Computed properties of Au3In3N2As2 (P4mm)

This crystal was built from Cu3In3N2Bi2 (P4mm; itself made from Ca3NBi by substitution) by replacing Cu by Au, then replacing Bi by As.

How was it computed?
We optimised the atoms and lattice with plane-wave PBEsol in VASP, keeping the symmetry. For comparison we relaxed it with the machine-learned potential PET-MAD-S 1.6.

Computing times, on virtual CPUs of a shared server
Method | k-points | One run
PBEsol (VASP) | 8×8×3 | 5.7 min on 1 CPU
r2SCAN (VASP) | 8×8×3 | 5.3 min on 2 CPUs
PET-MAD-S 1.6 | n/a | under 1 s on 1 CPU
One run is the wall time to compute the 10-atom cell from scratch, at fixed geometry with those k-points, plus any analysis of its bands, orbitals and charges, which differs between methods.

A machine-learned potential finds that this structure, once disturbed, distorts and gains at least 133 meV per atom. The density of states is a broadened average over interpolated bands, and can be 20% or more from the value at the Fermi level itself.

Where are the atoms?
data_Au3In3N2As2
_symmetry_space_group_name_H-M 'P4mm'
_symmetry_Int_Tables_number 99
_cell_length_a 4.22
_cell_length_b 4.22
_cell_length_c 10.75
_cell_angle_alpha 90
_cell_angle_beta 90
_cell_angle_gamma 90
loop_
_atom_site_label
_atom_site_fract_x
_atom_site_fract_y
_atom_site_fract_z
N1 0.5 0.5 0.3175
N2 0.5 0.5 0.7027
Au1 0 0.5 0.7344
Au2 0.5 0.5 0.5085
In1 0 0.5 0.2485
In2 0.5 0.5 0.9461
As1 0 0 0.0757
As2 0 0 0.4838

What does the calculation predict?
Property | Method and value
Formation energy (eV/atom) | PBEsol gives 0.501, PET-MAD-S 1.6 gives 0.493
Volume per atom (Å³) | PBEsol gives 19.14, PET-MAD-S 1.6 gives 19.75
Density of states at E_F (states/eV per atom) | PBEsol gives 0.33

It has no band gap in PBEsol.

What is known of its stability?
At 0 K, PET-MAD-S 1.6 finds it unstable, with imaginary vibration in a supercell of 40 atoms (down to 120i cm⁻¹). In PBEsol it is unstable against its elements.